Relaxed structures: ZrIn3

Films of ZrIn3 with (100) faces were cut to different thicknesses. Each has the bulk's composition, and bare surfaces. The in-plane lattice was held at the bulk's, and all atoms relaxed.

ZrIn3 (I4/mmm), relaxed in r2SCAN+SOC:
{"group": "I4/mmm", "cell": {"a": 4.253, "c": 9.883}, "sites": [["In", "2b", 0, 0, 0.5], ["In", "4d", 0, 0.5, 0.25], ["Zr", "2a", 0, 0, 0]]}

The (100) surface of ZrIn3 (I4/mmm), 4.2 Å film, relaxed in r2SCAN:
8
Lattice="4.2554 0 0 0 9.8836 0 0 0 15.1109" pbc="T T F"
In 2.128 0 6.202
In 0 2.701 6.553
In 0 7.183 6.553
Zr 2.128 4.942 6.892
Zr 0 0 8.219
In 2.128 2.241 8.558
In 2.128 7.643 8.558
In 0 4.942 8.909

The (100) surface of ZrIn3 (I4/mmm), 4.2 Å film, relaxed in PBEsol:
8
Lattice="4.2218 0 0 0 9.7735 0 0 0 15.1109" pbc="T T F"
In 2.111 0 6.199
In 0 2.672 6.537
In 0 7.101 6.537
Zr 2.111 4.887 6.917
Zr 0 0 8.194
In 2.111 2.215 8.574
In 2.111 7.559 8.574
In 0 4.887 8.912

The (100) surface of ZrIn3 (I4/mmm), 4.2 Å film, relaxed in r2SCAN+SOC:
8
Lattice="4.2534 0 0 0 9.8824 0 0 0 15.1109" pbc="T T F"
In 2.127 0 6.201
In 0 2.701 6.555
In 0 7.182 6.555
Zr 2.127 4.941 6.893
Zr 0 0 8.218
In 2.127 2.241 8.556
In 2.127 7.642 8.556
In 0 4.941 8.91

The (100) surface of ZrIn3 (I4/mmm), 6.3 Å film, relaxed in r2SCAN:
12
Lattice="4.2554 0 0 0 9.8836 0 0 0 17.2219" pbc="T T F"
In 0 2.606 6.418
In 0 7.277 6.418
In 2.128 0 6.478
Zr 2.128 4.942 6.597
Zr 0 0 8.611
In 2.128 2.403 8.611
In 0 4.942 8.611
In 2.128 7.481 8.611
Zr 2.128 4.942 10.624
In 2.128 0 10.743
In 0 2.606 10.804
In 0 7.277 10.804

The (100) surface of ZrIn3 (I4/mmm), 6.3 Å film, relaxed in PBEsol:
12
Lattice="4.2218 0 0 0 9.7735 0 0 0 17.2219" pbc="T T F"
In 0 2.584 6.411
In 0 7.19 6.411
In 2.111 0 6.49
Zr 2.111 4.887 6.593
Zr 0 0 8.611
In 2.111 2.394 8.611
In 0 4.887 8.611
In 2.111 7.379 8.611
Zr 2.111 4.887 10.629
In 2.111 0 10.732
In 0 2.584 10.81
In 0 7.19 10.81

The (100) surface of ZrIn3 (I4/mmm), 6.3 Å film, relaxed in r2SCAN+SOC:
12
Lattice="4.2534 0 0 0 9.8824 0 0 0 17.2219" pbc="T T F"
In 0 2.604 6.421
In 0 7.278 6.421
In 2.127 0 6.478
Zr 2.127 4.941 6.6
Zr 0 0 8.611
In 2.127 2.401 8.611
In 0 4.941 8.611
In 2.127 7.481 8.611
Zr 2.127 4.941 10.622
In 2.127 0 10.744
In 0 2.604 10.801
In 0 7.278 10.801

The (100) surface of ZrIn3 (I4/mmm), 8.4 Å film, relaxed in r2SCAN:
16
Lattice="4.2554 0 0 0 9.8836 0 0 0 19.3328" pbc="T T F"
In 2.128 0 6.336
In 0 2.642 6.372
In 0 7.242 6.372
Zr 2.128 4.942 6.6
Zr 0 0 8.528
In 2.128 2.457 8.536
In 2.128 7.427 8.536
In 0 4.942 8.697
In 2.128 0 10.636
In 0 2.485 10.796
Zr 2.128 4.942 10.805
In 0 7.398 10.796
Zr 0 0 12.732
In 2.128 2.3 12.961
In 0 4.942 12.997
In 2.128 7.584 12.961

The (100) surface of ZrIn3 (I4/mmm), 8.4 Å film, relaxed in PBEsol:
16
Lattice="4.2218 0 0 0 9.7735 0 0 0 19.3328" pbc="T T F"
In 2.111 0 6.369
In 0 2.609 6.386
In 0 7.165 6.386
Zr 2.111 4.887 6.619
Zr 0 0 8.551
In 2.111 2.427 8.552
In 2.111 7.346 8.552
In 0 4.887 8.691
In 2.111 0 10.642
In 0 2.459 10.781
Zr 2.111 4.887 10.782
In 0 7.314 10.781
Zr 0 0 12.714
In 2.111 2.278 12.947
In 2.111 7.495 12.947
In 0 4.887 12.964

The (100) surface of ZrIn3 (I4/mmm), 8.4 Å film, relaxed in r2SCAN+SOC:
16
Lattice="4.2534 0 0 0 9.8824 0 0 0 19.3328" pbc="T T F"
In 2.127 0 6.336
In 0 2.64 6.376
In 0 7.242 6.376
Zr 2.127 4.941 6.602
Zr 0 0 8.527
In 2.127 2.456 8.537
In 2.127 7.427 8.537
In 0 4.941 8.698
In 2.127 0 10.635
In 0 2.486 10.795
Zr 2.127 4.941 10.806
In 0 7.397 10.795
Zr 0 0 12.73
In 2.127 2.301 12.957
In 0 4.941 12.996
In 2.127 7.581 12.957

The (100) surface of ZrIn3 (I4/mmm), 10.6 Å film, relaxed in r2SCAN:
20
Lattice="4.2554 0 0 0 9.8836 0 0 0 21.4437" pbc="T T F"
In 2.128 0 6.338
In 0 2.623 6.345
In 0 7.26 6.345
Zr 2.128 4.942 6.578
In 2.128 2.425 8.499
In 2.128 7.459 8.499
Zr 0 0 8.59
In 0 4.942 8.635
In 2.128 0 10.722
In 0 2.452 10.722
Zr 2.128 4.942 10.722
In 0 7.432 10.722
In 0 4.942 12.809
Zr 0 0 12.853
In 2.128 2.425 12.944
In 2.128 7.459 12.944
Zr 2.128 4.942 14.866
In 2.128 0 15.105
In 0 2.623 15.099
In 0 7.26 15.099

The (100) surface of ZrIn3 (I4/mmm), 10.6 Å film, relaxed in PBEsol:
20
Lattice="4.2218 0 0 0 9.7735 0 0 0 21.4437" pbc="T T F"
In 2.111 0 6.382
In 0 2.595 6.366
In 0 7.178 6.366
Zr 2.111 4.887 6.604
In 2.111 2.402 8.523
In 2.111 7.371 8.523
Zr 0 0 8.612
In 0 4.887 8.646
In 2.111 0 10.722
In 0 2.43 10.722
Zr 2.111 4.887 10.722
In 0 7.343 10.722
Zr 0 0 12.832
In 0 4.887 12.798
In 2.111 2.402 12.921
In 2.111 7.371 12.921
Zr 2.111 4.887 14.839
In 2.111 0 15.062
In 0 2.595 15.078
In 0 7.178 15.078

The (100) surface of ZrIn3 (I4/mmm), 10.6 Å film, relaxed in r2SCAN+SOC:
20
Lattice="4.2534 0 0 0 9.8824 0 0 0 21.4437" pbc="T T F"
In 2.127 0 6.342
In 0 2.621 6.351
In 0 7.262 6.351
Zr 2.127 4.941 6.581
In 2.127 2.425 8.502
In 2.127 7.458 8.502
Zr 0 0 8.589
In 0 4.941 8.637
In 2.127 0 10.722
In 0 2.451 10.722
Zr 2.127 4.941 10.722
In 0 7.431 10.722
In 0 4.941 12.807
Zr 0 0 12.854
In 2.127 2.425 12.942
In 2.127 7.458 12.942
Zr 2.127 4.941 14.863
In 2.127 0 15.102
In 0 2.621 15.093
In 0 7.262 15.093
